Relaxed structures: Zr2Cu2GeSiAs2

In Zr2Cu2GeSiAs2, every As atom was replaced by P or Sb. Each began in the structure of Zr2Cu2GeSiAs2, and the atoms and the lattice relaxed within its symmetry.

Zr2Cu2GeSiAs2 (P-4m2), relaxed in PBEsol:
{"group": "P-4m2", "cell": {"a": 3.665, "c": 9.492}, "sites": [["As", "2g", 0, 0.5, 0.8229], ["Cu", "1a", 0, 0, 0], ["Cu", "1b", 0.5, 0.5, 0], ["Ge", "1c", 0.5, 0.5, 0.5], ["Si", "1d", 0, 0, 0.5], ["Zr", "2g", 0, 0.5, 0.2731]]}

Zr2Cu2GeSiAs2 (P-4m2), relaxed in r2SCAN+D3(BJ):
{"group": "P-4m2", "cell": {"a": 3.66, "c": 9.613}, "sites": [["As", "2g", 0, 0.5, 0.8249], ["Cu", "1a", 0, 0, 0], ["Cu", "1b", 0.5, 0.5, 0], ["Ge", "1c", 0.5, 0.5, 0.5], ["Si", "1d", 0, 0, 0.5], ["Zr", "2g", 0, 0.5, 0.2755]]}

Zr2Cu2GeSiP2 (P-4m2), relaxed in r2SCAN+D3(BJ):
{"group": "P-4m2", "cell": {"a": 3.586, "c": 9.435}, "sites": [["Cu", "1a", 0, 0, 0], ["Cu", "1b", 0.5, 0.5, 0], ["Ge", "1c", 0.5, 0.5, 0.5], ["P", "2g", 0, 0.5, 0.8316], ["Si", "1d", 0, 0, 0.5], ["Zr", "2g", 0, 0.5, 0.2686]]}

Zr2Cu2GeSiSb2 (P-4m2), relaxed in r2SCAN+D3(BJ):
{"group": "P-4m2", "cell": {"a": 3.816, "c": 9.984}, "sites": [["Cu", "1a", 0, 0, 0], ["Cu", "1b", 0.5, 0.5, 0], ["Ge", "1c", 0.5, 0.5, 0.5], ["Sb", "2g", 0, 0.5, 0.8195], ["Si", "1d", 0, 0, 0.5], ["Zr", "2g", 0, 0.5, 0.2884]]}

Zr2Cu2GeSiSb2 (P-4m2), held on the lattice of Zr2Cu2GeSiAs2, relaxed in r2SCAN:
{"group": "P-4m2", "cell": {"a": 3.68, "c": 9.691}, "sites": [["Cu", "1a", 0, 0, 0], ["Cu", "1b", 0.5, 0.5, 0], ["Ge", "1c", 0.5, 0.5, 0.5], ["Sb", "2g", 0, 0.5, 0.8175], ["Si", "1d", 0, 0, 0.5], ["Zr", "2g", 0, 0.5, 0.2868]]}

Zr2Cu2GeSiSb2 (P-4m2), held on the lattice of Zr2Cu2GeSiAs2, relaxed in PBEsol:
{"group": "P-4m2", "cell": {"a": 3.665, "c": 9.491}, "sites": [["Cu", "1a", 0, 0, 0], ["Cu", "1b", 0.5, 0.5, 0], ["Ge", "1c", 0.5, 0.5, 0.5], ["Sb", "2g", 0, 0.5, 0.8147], ["Si", "1d", 0, 0, 0.5], ["Zr", "2g", 0, 0.5, 0.284]]}

Zr2Cu2GeSiSb2 (P-4m2), held on the lattice of Zr2Cu2GeSiAs2, relaxed in r2SCAN+D3(BJ):
{"group": "P-4m2", "cell": {"a": 3.66, "c": 9.614}, "sites": [["Cu", "1a", 0, 0, 0], ["Cu", "1b", 0.5, 0.5, 0], ["Ge", "1c", 0.5, 0.5, 0.5], ["Sb", "2g", 0, 0.5, 0.8169], ["Si", "1d", 0, 0, 0.5], ["Zr", "2g", 0, 0.5, 0.2862]]}
